Relaxed structures: HgZn5Se3Te3

One point defect at a time was put into HgZn5Se3Te3: Se-on-Zn antisite (site 3 of 5); Se vacancy (site 3 of 3); Te interstitial. The perfect cell has 36 atoms. Its lattice was held, and the atoms relaxed.

HgZn5Se3Te3 (P3m1), relaxed in HSE06:
{"group": "P3m1", "cell": {"a": 4.24, "c": 20.867}, "sites": [["Hg", "1c", "2/3", "1/3", 0.3446], ["Se", "1b", "1/3", "2/3", 0.3935], ["Se", "1b", "1/3", "2/3", 0.7003], ["Se", "1c", "2/3", "1/3", 0.5465], ["Te", "1b", "1/3", "2/3", 0.0377], ["Te", "1c", "2/3", "1/3", 0.2103], ["Te", "1c", "2/3", "1/3", 0.8648], ["Zn", "1b", "1/3", "2/3", 0.1649], ["Zn", "1b", "1/3", "2/3", 0.512], ["Zn", "1b", "1/3", "2/3", 0.8186], ["Zn", "1c", "2/3", "1/3", 0.665], ["Zn", "1c", "2/3", "1/3", 0.9918]]}

HgZn5Se3Te3 (P3m1), relaxed in PBEsol:
{"group": "P3m1", "cell": {"a": 4.188, "c": 20.65}, "sites": [["Hg", "1c", "2/3", "1/3", 0.656], ["Se", "1b", "1/3", "2/3", 0.2995], ["Se", "1b", "1/3", "2/3", 0.6056], ["Se", "1c", "2/3", "1/3", 0.4531], ["Te", "1b", "1/3", "2/3", 0.9627], ["Te", "1c", "2/3", "1/3", 0.1352], ["Te", "1c", "2/3", "1/3", 0.7904], ["Zn", "1b", "1/3", "2/3", 0.1813], ["Zn", "1b", "1/3", "2/3", 0.4873], ["Zn", "1b", "1/3", "2/3", 0.8358], ["Zn", "1c", "2/3", "1/3", 0.0086], ["Zn", "1c", "2/3", "1/3", 0.3345]]}

A neutral Se-on-Zn antisite (site 3 of 5) in HgZn5Se3Te3 (P3m1), 36-atom cell, relaxed in HSE06:
36
Lattice="6.3604 3.6722 0 6.3604 -3.6722 0 0 0 -20.8674" pbc="T T T"
Zn 2.124 -1.183 -20.733
Zn 10.598 -1.183 -20.733
Zn 6.361 -1.188 -20.644
Te 2.119 -1.152 -18.099
Te 10.602 -1.152 -18.099
Te 6.361 -1.125 -17.995
Zn 4.227 -2.383 -17.133
Zn 8.495 -2.383 -17.133
Zn 6.361 1.37 -17.041
Se 2.38 1.138 -14.671
Se 10.341 1.138 -14.671
Se 6.361 1.397 -14.643
Zn 4.351 2.499 -13.922
Zn 8.37 2.499 -13.922
Se 6.361 -2.025 -13.686
Se 2.138 -1.226 -11.427
Se 10.584 -1.226 -11.427
Se 6.361 -1.271 -11.345
Zn 6.361 1.313 -10.758
Zn 2.191 1.155 -10.647
Zn 10.531 1.155 -10.647
Se 6.361 1.194 -8.274
Se 2.13 1.211 -8.196
Se 10.592 1.211 -8.196
Hg 6.361 -1.233 -7.191
Hg 4.271 2.423 -7.186
Hg 8.451 2.423 -7.186
Te 2.116 -1.207 -4.395
Te 6.361 -1.199 -4.407
Te 10.606 -1.207 -4.395
Zn 4.246 -2.424 -3.45
Zn 8.476 -2.424 -3.45
Zn 6.361 1.241 -3.432
Te 4.254 -2.402 -0.806
Te 8.468 -2.402 -0.806
Te 6.361 1.247 -0.793

A neutral Se-on-Zn antisite (site 3 of 5) in HgZn5Se3Te3 (P3m1), 36-atom cell, relaxed in PBEsol:
36
Lattice="6.2814 3.6266 0 6.2814 -3.6266 0 0 0 -20.6501" pbc="T T T"
Zn 2.096 -1.173 -20.513
Zn 10.468 -1.173 -20.513
Zn 6.282 -1.178 -20.422
Te 2.087 -1.145 -17.91
Te 10.477 -1.145 -17.91
Te 6.282 -1.109 -17.807
Zn 4.174 -2.357 -16.966
Zn 8.39 -2.357 -16.966
Zn 6.282 1.348 -16.852
Se 2.366 1.107 -14.543
Se 10.197 1.107 -14.543
Se 6.282 1.307 -14.471
Zn 4.313 2.462 -13.782
Zn 8.251 2.462 -13.782
Se 6.282 -2.021 -13.547
Se 2.111 -1.187 -11.323
Se 10.452 -1.187 -11.323
Se 6.282 -1.223 -11.196
Zn 6.282 1.305 -10.666
Zn 2.156 1.171 -10.553
Zn 10.408 1.171 -10.553
Se 6.282 1.185 -8.209
Se 2.106 1.2 -8.126
Se 10.458 1.2 -8.126
Hg 6.282 -1.213 -7.11
Hg 4.221 2.395 -7.099
Hg 8.343 2.395 -7.099
Te 2.09 -1.189 -4.332
Te 6.282 -1.181 -4.348
Te 10.474 -1.189 -4.332
Zn 4.194 -2.391 -3.401
Zn 8.37 -2.391 -3.401
Zn 6.282 1.227 -3.385
Te 4.202 -2.376 -0.788
Te 8.362 -2.376 -0.788
Te 6.282 1.225 -0.778

A neutral Se-on-Zn antisite (site 3 of 5) in HgZn5Se3Te3 (P3m1), 36-atom cell, relaxed in r2SCAN:
36
Lattice="6.3264 3.6525 0 6.3264 -3.6525 0 0 0 -20.8076" pbc="T T T"
Zn 2.112 -1.179 -20.669
Zn 10.542 -1.179 -20.669
Zn 6.327 -1.185 -20.57
Te 2.105 -1.154 -18.052
Te 10.548 -1.154 -18.052
Te 6.327 -1.126 -17.935
Zn 4.2 -2.379 -17.09
Zn 8.454 -2.379 -17.09
Zn 6.327 1.357 -16.991
Se 2.388 1.112 -14.652
Se 10.266 1.112 -14.652
Se 6.327 1.379 -14.605
Zn 4.329 2.478 -13.885
Zn 8.325 2.478 -13.885
Se 6.327 -2.025 -13.647
Se 2.127 -1.204 -11.409
Se 10.526 -1.204 -11.409
Se 6.327 -1.241 -11.299
Zn 6.327 1.316 -10.746
Zn 2.177 1.167 -10.629
Zn 10.476 1.166 -10.629
Se 6.327 1.19 -8.28
Se 2.12 1.207 -8.195
Se 10.534 1.207 -8.195
Hg 6.327 -1.224 -7.157
Hg 4.253 2.409 -7.15
Hg 8.401 2.409 -7.15
Te 2.105 -1.196 -4.361
Te 6.327 -1.188 -4.377
Te 10.549 -1.196 -4.361
Zn 4.224 -2.406 -3.425
Zn 8.43 -2.406 -3.425
Zn 6.327 1.238 -3.407
Te 4.233 -2.39 -0.794
Te 8.421 -2.39 -0.794
Te 6.327 1.236 -0.783

A neutral Se vacancy (site 3 of 3) in HgZn5Se3Te3 (P3m1), 36-atom cell, relaxed in HSE06:
{"group": "P31m", "cell": {"a": 7.344, "c": 20.867}, "sites": [["Hg", "3c", 0, 0.7531, 0.6488], ["Se", "1a", 0, 0, 0.3025], ["Se", "2b", "1/3", "2/3", 0.3016], ["Se", "2b", "1/3", "2/3", 0.6153], ["Se", "3c", 0, 0.6654, 0.4571], ["Te", "1a", 0, 0, 0.9649], ["Te", "2b", "1/3", "2/3", 0.9594], ["Te", "3c", 0, 0.6658, 0.1358], ["Te", "3c", 0, 0.6738, 0.7865], ["Zn", "1a", 0, 0, 0.1815], ["Zn", "1a", 0, 0, 0.4662], ["Zn", "1a", 0, 0, 0.8381], ["Zn", "2b", "1/3", "2/3", 0.1821], ["Zn", "2b", "1/3", "2/3", 0.4997], ["Zn", "2b", "1/3", "2/3", 0.8291], ["Zn", "3c", 0, 0.6633, 0.0069], ["Zn", "3c", 0, 0.6634, 0.3371]]}

A neutral Se vacancy (site 3 of 3) in HgZn5Se3Te3 (P3m1), 36-atom cell, relaxed in PBEsol:
{"group": "P31m", "cell": {"a": 7.253, "c": 20.65}, "sites": [["Hg", "3c", 0, 0.2424, 0.3528], ["Se", "1a", 0, 0, 0.6979], ["Se", "2b", "1/3", "2/3", 0.3842], ["Se", "2b", "1/3", "2/3", 0.6979], ["Se", "3c", 0, 0.3353, 0.5421], ["Te", "1a", 0, 0, 0.0352], ["Te", "2b", "1/3", "2/3", 0.0414], ["Te", "3c", 0, 0.3256, 0.2143], ["Te", "3c", 0, 0.3347, 0.8644], ["Zn", "1a", 0, 0, 0.1617], ["Zn", "1a", 0, 0, 0.5299], ["Zn", "1a", 0, 0, 0.8187], ["Zn", "2b", "1/3", "2/3", 0.1714], ["Zn", "2b", "1/3", "2/3", 0.5002], ["Zn", "2b", "1/3", "2/3", 0.8175], ["Zn", "3c", 0, 0.3351, 0.6624], ["Zn", "3c", 0, 0.3372, 0.993]]}

A neutral Se vacancy (site 3 of 3) in HgZn5Se3Te3 (P3m1), 36-atom cell, relaxed in r2SCAN:
{"group": "P31m", "cell": {"a": 7.305, "c": 20.808}, "sites": [["Hg", "3c", 0, 0.242, 0.3524], ["Se", "1a", 0, 0, 0.6978], ["Se", "2b", "1/3", "2/3", 0.3852], ["Se", "2b", "1/3", "2/3", 0.6982], ["Se", "3c", 0, 0.3346, 0.5427], ["Te", "1a", 0, 0, 0.0351], ["Te", "2b", "1/3", "2/3", 0.0405], ["Te", "3c", 0, 0.3267, 0.2134], ["Te", "3c", 0, 0.3344, 0.864], ["Zn", "1a", 0, 0, 0.1619], ["Zn", "1a", 0, 0, 0.5331], ["Zn", "1a", 0, 0, 0.8185], ["Zn", "2b", "1/3", "2/3", 0.1706], ["Zn", "2b", "1/3", "2/3", 0.5004], ["Zn", "2b", "1/3", "2/3", 0.8176], ["Zn", "3c", 0, 0.3361, 0.6627], ["Zn", "3c", 0, 0.3366, 0.9928]]}

A neutral Te interstitial in HgZn5Se3Te3 (P3m1), 36-atom cell, relaxed in HSE06 (doubtful: the result may have an error that comes from the set-up or the analysis):
37
Lattice="6.3604 3.6722 0 6.3604 -3.6722 0 0 0 -20.8674" pbc="T T T"
Zn 8.464 2.383 -20.619
Zn 6.387 -1.32 -20.426
Zn 4.202 2.342 -20.424
Te 2.125 -1.204 -17.982
Te 6.384 -1.216 -17.843
Te 10.603 -1.222 -17.838
Zn 4.223 -2.411 -17.018
Zn 2.128 1.201 -16.976
Zn 6.404 1.254 -16.995
Se 8.493 -2.377 -14.553
Se 4.247 -2.341 -14.587
Se 6.401 1.317 -14.562
Zn 10.621 -1.118 -13.971
Zn 2.153 -1.129 -13.851
Zn 6.372 -1.136 -13.919
Se 10.608 -1.073 -11.551
Se 6.382 -1.093 -11.476
Se 2.165 -1.091 -11.413
Zn 8.525 -2.315 -10.854
Zn 6.327 1.391 -10.878
Zn 4.305 -2.369 -10.749
Se 6.299 1.648 -8.474
Se 8.682 -1.718 -8.449
Se 4.159 -2.237 -8.319
Hg 6.247 -0.886 -7.99
Hg 2.213 -0.212 -7.306
Hg 10.89 -0.785 -6.91
Te 7.889 1.442 -5.822
Te 6.283 -1.334 -4.39
Te 4.261 2.377 -4.201
Te 8.539 2.353 -3.363
Zn 8.371 -2.338 -3.282
Zn 6.213 0.946 -3.097
Zn 10.834 1.07 -3.06
Te 2.113 1.2 -0.608
Te 6.284 1.101 -0.48
Te 10.656 1.104 -0.455

A neutral Te interstitial in HgZn5Se3Te3 (P3m1), 36-atom cell, relaxed in PBEsol (doubtful: the result may have an error that comes from the set-up or the analysis):
37
Lattice="6.2814 3.6266 0 6.2814 -3.6266 0 0 0 -20.6501" pbc="T T T"
Zn 8.362 2.343 -20.444
Zn 6.316 -1.312 -20.188
Zn 4.155 2.299 -20.214
Te 2.101 -1.197 -17.827
Te 4.193 2.41 -17.654
Te 6.31 -1.209 -17.639
Zn 4.163 -2.388 -16.846
Zn 2.11 1.166 -16.796
Zn 6.335 1.238 -16.819
Se 8.393 -2.355 -14.395
Se 4.193 -2.32 -14.436
Se 6.328 1.297 -14.407
Zn 6.294 -1.129 -13.781
Zn 10.495 -1.111 -13.825
Zn 2.129 -1.122 -13.703
Se 6.302 -1.095 -11.357
Se 10.483 -1.077 -11.421
Se 2.144 -1.094 -11.285
Zn 6.261 1.35 -10.763
Zn 8.414 -2.305 -10.73
Zn 4.262 -2.354 -10.624
Se 8.574 -1.607 -8.38
Se 6.242 1.681 -8.377
Se 4.024 -2.175 -8.226
Hg 6.127 -0.863 -7.889
Hg 2.171 -0.109 -7.167
Hg 10.757 -0.732 -6.804
Te 7.753 1.433 -5.781
Te 6.211 -1.33 -4.426
Te 4.209 2.335 -4.131
Zn 8.253 -2.323 -3.263
Te 8.447 2.315 -3.292
Zn 6.157 0.908 -3.091
Zn 10.725 1.057 -3.037
Te 2.083 1.187 -0.615
Te 6.205 1.065 -0.492
Te 10.542 1.08 -0.456

A neutral Te interstitial in HgZn5Se3Te3 (P3m1), 36-atom cell, relaxed in r2SCAN (doubtful: the result may have an error that comes from the set-up or the analysis):
37
Lattice="6.3264 3.6525 0 6.3264 -3.6525 0 0 0 -20.8076" pbc="T T T"
Zn 8.415 2.362 -20.552
Zn 4.178 2.323 -20.358
Zn 6.349 -1.319 -20.35
Te 2.113 -1.206 -17.93
Te 6.349 -1.217 -17.784
Te 4.22 2.429 -17.785
Zn 4.199 -2.407 -16.968
Zn 2.117 1.185 -16.925
Zn 6.37 1.24 -16.942
Se 4.226 -2.334 -14.551
Se 8.451 -2.37 -14.517
Se 6.372 1.306 -14.523
Zn 6.34 -1.135 -13.885
Zn 10.567 -1.117 -13.938
Zn 2.147 -1.126 -13.816
Se 6.352 -1.094 -11.457
Se 10.557 -1.076 -11.533
Se 2.168 -1.09 -11.391
Zn 6.307 1.38 -10.871
Zn 8.482 -2.314 -10.821
Zn 4.294 -2.371 -10.723
Se 8.651 -1.643 -8.457
Se 6.279 1.704 -8.487
Se 4.111 -2.208 -8.312
Hg 6.189 -0.839 -8.022
Hg 2.19 -0.105 -7.224
Hg 10.862 -0.733 -6.838
Te 7.834 1.455 -5.844
Te 6.245 -1.358 -4.384
Te 4.228 2.329 -4.15
Te 8.488 2.309 -3.351
Zn 8.307 -2.361 -3.249
Zn 6.189 0.905 -3.076
Zn 10.773 1.042 -3.039
Te 2.096 1.189 -0.591
Te 6.246 1.084 -0.471
Te 10.6 1.092 -0.445
